Relaxed structures: Hf2Ti5N7

One point defect at a time was put into Hf2Ti5N7: N vacancy (site 4 of 4); Hf vacancy. The perfect cell has 28 atoms. Its lattice was held, and the atoms relaxed.

Hf2Ti5N7 (P-1), relaxed in r2SCAN:
{"group": "P-1", "cell": {"a": 3.064, "b": 6.868, "c": 7.514, "alpha": 111.81, "beta": 90.0, "gamma": 102.89}, "sites": [["Hf", "2i", 0.0729, 0.146, 0.7196], ["N", "1f", 0.5, 0, 0.5], ["N", "2i", 0.0726, 0.1454, 0.2139], ["N", "2i", 0.2148, 0.4296, 0.6413], ["N", "2i", 0.3537, 0.7073, 0.0621], ["Ti", "1d", 0.5, 0, 0], ["Ti", "2i", 0.2091, 0.4184, 0.1465], ["Ti", "2i", 0.351, 0.7019, 0.5743]]}

A neutral N vacancy (site 4 of 4) in Hf2Ti5N7 (P-1), 28-atom cell, relaxed in r2SCAN:
27
Lattice="0 -6.1277 0 -6.6953 -1.5319 0.0214 -3.854 1.5319 -6.9344" pbc="T T T"
Ti -10.534 -4.612 -6.905
N -5.986 -3.064 -6.519
N -5.975 0 -6.49
Ti -8.13 -3.073 -5.888
Ti -8.157 0.009 -5.913
N -3.482 -1.532 -5.459
N -3.487 -4.598 -5.432
Hf -5.632 -4.588 -4.974
Hf -5.648 -1.539 -4.975
N -7.757 -4.601 -4.424
N -7.775 -1.526 -4.424
Ti -3.083 -3.005 -4.018
Ti -3.101 -0.055 -4.021
N -5.278 -6.123 -3.454
N -5.272 -3.066 -3.456
Ti -7.397 -6.134 -2.954
Ti -7.484 -3.06 -2.939
N -2.803 -1.534 -2.483
Hf -4.974 -4.592 -1.919
Hf -4.909 -1.533 -1.943
N -7.073 -4.601 -1.456
N -7.07 -1.526 -1.459
Ti -2.41 -6.188 -0.968
Ti -2.398 -3.011 -0.968
N -4.561 -6.125 -0.423
N -4.545 -3.065 -0.421
Ti -6.675 -3.044 0.009

A neutral N vacancy (site 4 of 4) in Hf2Ti5N7 (P-1), 28-atom cell, relaxed in PBEsol:
27
Lattice="0 -6.0902 0 -6.6464 -1.5225 0.0188 -3.8283 1.5225 -6.8934" pbc="T T T"
Ti -10.464 -4.583 -6.868
N -5.948 -3.046 -6.496
N -5.937 0 -6.462
Ti -8.061 -3.054 -5.856
Ti -8.088 0.009 -5.876
N -3.455 -4.568 -5.4
N -3.453 -1.523 -5.43
Hf -5.594 -4.56 -4.946
Hf -5.609 -1.531 -4.948
N -7.711 -4.576 -4.392
N -7.73 -1.514 -4.391
Ti -3.073 -2.979 -4.003
Ti -3.096 -0.065 -4.004
N -5.236 -6.084 -3.434
N -5.231 -3.049 -3.436
Ti -7.317 -6.098 -2.944
Ti -7.421 -3.041 -2.925
N -2.776 -1.525 -2.473
Hf -4.939 -4.563 -1.906
Hf -4.874 -1.524 -1.93
N -7.027 -1.515 -1.452
N -7.029 -4.575 -1.45
Ti -2.4 -6.156 -0.958
Ti -2.388 -2.985 -0.959
N -4.525 -6.087 -0.412
N -4.509 -3.047 -0.41
Ti -6.626 -3.027 0.009

A neutral Hf vacancy in Hf2Ti5N7 (P-1), 28-atom cell, relaxed in r2SCAN:
27
Lattice="0 -6.1277 0 -6.6953 -1.5319 0.0214 -3.854 1.5319 -6.9344" pbc="T T T"
Ti -3.918 -0.069 -6.858
Ti -3.923 -3 -6.85
N -5.969 -3.104 -6.528
N -5.981 0.045 -6.531
Ti -7.979 -3.005 -5.876
Ti -8.061 -0.045 -5.91
N -3.478 -4.593 -5.451
N -3.41 -1.537 -5.475
Hf -5.633 -4.592 -4.954
N -7.767 -4.595 -4.437
N -7.837 -1.524 -4.41
Ti -3.115 -3.001 -4.001
Ti -3.211 -0.056 -4.047
N -5.271 -6.076 -3.407
N -5.269 -3.122 -3.404
Ti -7.452 -6.173 -3.005
Ti -7.453 -3.016 -3.008
N -2.786 -4.589 -2.491
N -2.798 -1.543 -2.496
Hf -4.966 -1.535 -2.028
Hf -4.905 -4.593 -1.875
N -7.07 -1.528 -1.463
N -7.071 -4.604 -1.443
Ti -2.392 -6.151 -1.109
Ti -2.381 -3.058 -0.876
N -4.566 -6.151 -0.413
N -4.559 -3.041 -0.41

A neutral Hf vacancy in Hf2Ti5N7 (P-1), 28-atom cell, relaxed in PBEsol:
27
Lattice="0 -6.0902 0 -6.6464 -1.5225 0.0188 -3.8283 1.5225 -6.8934" pbc="T T T"
Ti -3.892 -2.99 -6.819
Ti -3.89 -0.061 -6.826
N -5.927 -3.075 -6.489
N -5.939 0.032 -6.489
Ti -7.999 -0.044 -5.873
Ti -7.931 -2.991 -5.847
N -3.447 -4.566 -5.422
N -3.398 -1.526 -5.44
Hf -5.593 -4.566 -4.932
N -7.719 -4.566 -4.408
N -7.767 -1.517 -4.387
Ti -3.108 -2.99 -3.973
Ti -3.185 -0.05 -4.007
N -5.241 -6.049 -3.399
N -5.234 -3.091 -3.399
Ti -7.386 -6.131 -2.985
Ti -7.388 -3 -2.987
N -2.763 -4.561 -2.484
N -2.77 -1.534 -2.485
Hf -4.922 -1.525 -2.004
Hf -4.872 -4.565 -1.869
N -7.025 -1.519 -1.452
N -7.024 -4.575 -1.439
Ti -2.389 -6.109 -1.092
Ti -2.375 -3.038 -0.894
N -4.529 -6.11 -0.401
N -4.527 -3.024 -0.4
